Relaxed structures: GeTe

In GeTe, one Te atom in 16 was replaced by Se, Br or I. All runs used one cell of 32 atoms, in which the atoms and the lattice relaxed.

Se substituting for Te in GeTe (R3m), 1 in 16, relaxed in PBEsol (GPAW):
{"group": "R3m", "cell": {"a": 16.563, "c": 10.423}, "sites": [["Ge", "3a", 0, 0, 0.9991], ["Ge", "9b", 0.0002, 0.5001, 0.0003], ["Ge", "9b", 0.0836, 0.1672, 0.6674], ["Ge", "9b", 0.1576, 0.0788, 0.3386], ["Ge", "18c", 0.0828, 0.4158, 0.6667], ["Se", "3a", 0, 0, 0.4712], ["Te", "9b", 0.0007, 0.5003, 0.4785], ["Te", "9b", 0.0836, 0.1672, 0.144], ["Te", "9b", 0.1669, 0.0835, 0.8126], ["Te", "18c", 0.0845, 0.4177, 0.1449]]}

Br substituting for Te in GeTe (R3m), 1 in 16, relaxed in PBEsol (GPAW):
{"group": "R3m", "cell": {"a": 16.562, "c": 10.448}, "sites": [["Br", "3a", 0, 0, 0.4795], ["Ge", "3a", 0, 0, 0.9995], ["Ge", "9b", 0.0831, 0.1663, 0.666], ["Ge", "9b", 0.1667, 0.3334, 0.3333], ["Ge", "9b", 0.1749, 0.0874, 0.3262], ["Ge", "18c", 0.0019, 0.2507, 0.9982], ["Te", "9b", 0.0835, 0.167, 0.1479], ["Te", "9b", 0.1663, 0.0831, 0.8146], ["Te", "9b", 0.1668, 0.3336, 0.8154], ["Te", "18c", 0.0836, 0.4162, 0.1477]]}
